Ag3PtAu4Al8 (P1)

This crystal was derived from AuAl (P21/m) by making a 2 + 2 superlattice of Au and Ag (010) planes, then replacing 25% of the Ag by Pt in an ordered pattern.

The geometry is from r2SCAN (our DFT code, 500 eV cutoff). Values from the machine-learned potential PET-OMat-S follow a separate relaxation.

Computing times, on virtual CPUs of a shared AMD EPYC server
Method | k-points | One run
r2SCAN (our DFT code) | 5×5×5 | 2.4 min on 2 CPUs
MS1 (VASP) | 5×5×5 | not given
HSE06 (our DFT code) | 5×5×5 | 2.4 min on 8 CPUs
PET-OMat-S | n/a | under 1 s on 1 CPU
One run is the wall time to compute the 16-atom cell from scratch, at fixed geometry with those k-points, plus any analysis of its bands, orbitals and charges, which differs between methods.

The density of states is a broadened average over interpolated bands, and can be 20% or more from the value at the Fermi level itself.

Property | r2SCAN | PET-OMat-S
Formation energy (eV/atom) | −0.342 | −0.345
Volume per atom (Å³) | 16.87 | 17.31
Bulk modulus (GPa) | n/a | 96
Density of states within 0.4 eV of E_F (states/eV per atom) | 0.21 | n/a

It has no band gap in r2SCAN. It has none in HSE06 either. With 7×7×7 k-points in place of 5×5×5, r2SCAN gives a density of states within 0.4 eV of E_F of 0.23 states/eV per atom. The force field EAM has no result, as it relaxes the crystal to another structure.

At 0 K, PET-OMat-S finds no imaginary vibration at the zone centre.

The crystal is triclinic (P1). Its primitive cell in fractional coordinates:
a, b, c = 6.518, 6.366, 6.508 Å; α, β, γ = 89.97°, 90.01°, 91.92°
Al 0.4422 0.3309 0.877
Al 0.432 0.3189 0.3732
Al 0.5869 0.6684 0.619
Al 0.5749 0.6739 0.1321
Al 0.0383 0.8172 0.8756
Al 0.0373 0.8262 0.3733
Al 0.9396 0.1848 0.6396
Al 0.9541 0.1865 0.1094
Pt 0.8102 0.4873 0.8801
Au 0.8196 0.469 0.3704
Au 0.1964 0.5231 0.124
Au 0.6857 0.0033 0.3733
Au 0.3081 0.9985 0.1239
Ag 0.1907 0.5231 0.6243
Ag 0.6704 0.9952 0.8787
Ag 0.3136 0.9938 0.6261